Relaxed structures: SrMgScPt2

In SrMgScPt2, a fraction x of the Sc atoms was replaced by Hf. Every composition used one cell of 10 atoms with 2 of these sites, and the atoms and the lattice relaxed.

SrMgScPt2 (F222), relaxed in r2SCAN (our DFT code):
{"group": "F222", "cell": {"a": 6.146, "b": 6.147, "c": 11.845}, "sites": [["Mg", "4c", 0.25, 0.25, 0.25], ["Pt", "8g", 0, 0, 0.3861], ["Sc", "4d", 0.25, 0.25, 0.75], ["Sr", "4a", 0, 0, 0]]}

SrMgScPt2 (F222), relaxed in PBEsol (our DFT code):
{"group": "F222", "cell": {"a": 6.094, "b": 6.096, "c": 11.772}, "sites": [["Mg", "4c", 0.25, 0.25, 0.25], ["Pt", "8g", 0, 0, 0.3868], ["Sc", "4d", 0.25, 0.25, 0.75], ["Sr", "4a", 0, 0, 0]]}

SrMgScPt2 (F222), relaxed in mBEEF (VASP):
{"group": "F222", "cell": {"a": 6.177, "b": 6.177, "c": 11.747}, "sites": [["Mg", "4c", 0.25, 0.25, 0.25], ["Pt", "8g", 0, 0, 0.3871], ["Sc", "4d", 0.25, 0.25, 0.75], ["Sr", "4a", 0, 0, 0]]}

SrMgScPt2 (F222), relaxed in HSE06 (our DFT code):
{"group": "F222", "cell": {"a": 6.154, "b": 6.155, "c": 11.891}, "sites": [["Mg", "4d", 0.25, 0.25, 0.75], ["Pt", "8g", 0, 0, 0.3858], ["Sc", "4c", 0.25, 0.25, 0.25], ["Sr", "4a", 0, 0, 0]]}

Sr2Mg2HfScPt4 (C222), relaxed in PBEsol (our DFT code):
{"group": "C222", "cell": {"a": 6.112, "b": 11.748, "c": 6.114}, "sites": [["Hf", "2d", 0, 0, 0.5], ["Mg", "2a", 0, 0, 0], ["Mg", "2c", 0, 0.5, 0.5], ["Pt", "8l", 0.2453, 0.1358, 0.2552], ["Sc", "2b", 0, 0.5, 0], ["Sr", "4k", 0.25, 0.25, 0.7509]]}

Sr2Mg2HfScPt4 (C222), relaxed in mBEEF (VASP):
{"group": "C222", "cell": {"a": 6.171, "b": 11.704, "c": 6.168}, "sites": [["Hf", "2d", 0, 0, 0.5], ["Mg", "2a", 0, 0, 0], ["Mg", "2c", 0, 0.5, 0.5], ["Pt", "8l", 0.2427, 0.1351, 0.2585], ["Sc", "2b", 0, 0.5, 0], ["Sr", "4k", 0.25, 0.25, 0.7513]]}

Sr2Mg2HfScPt4 (C222), relaxed in HSE06 (our DFT code):
{"group": "C222", "cell": {"a": 6.168, "b": 11.879, "c": 6.166}, "sites": [["Hf", "2d", 0, 0, 0.5], ["Mg", "2a", 0, 0, 0], ["Mg", "2c", 0, 0.5, 0.5], ["Pt", "8l", 0.2449, 0.1346, 0.2557], ["Sc", "2b", 0, 0.5, 0], ["Sr", "4k", 0.25, 0.25, 0.7507]]}

SrMgHfPt2 (F222), relaxed in r2SCAN (our DFT code):
{"group": "F222", "cell": {"a": 6.181, "b": 6.192, "c": 11.745}, "sites": [["Hf", "4d", 0.25, 0.25, 0.75], ["Mg", "4c", 0.25, 0.25, 0.25], ["Pt", "8g", 0, 0, 0.3831], ["Sr", "4a", 0, 0, 0]]}

SrMgHfPt2 (F222), relaxed in PBEsol (our DFT code):
{"group": "F222", "cell": {"a": 6.134, "b": 6.144, "c": 11.671}, "sites": [["Hf", "4d", 0.25, 0.25, 0.75], ["Mg", "4c", 0.25, 0.25, 0.25], ["Pt", "8g", 0, 0, 0.3842], ["Sr", "4a", 0, 0, 0]]}

SrMgHfPt2 (F222), relaxed in mBEEF (VASP):
{"group": "F222", "cell": {"a": 6.165, "b": 6.174, "c": 11.61}, "sites": [["Hf", "4d", 0.25, 0.25, 0.75], ["Mg", "4c", 0.25, 0.25, 0.25], ["Pt", "8g", 0, 0, 0.3827], ["Sr", "4a", 0, 0, 0]]}
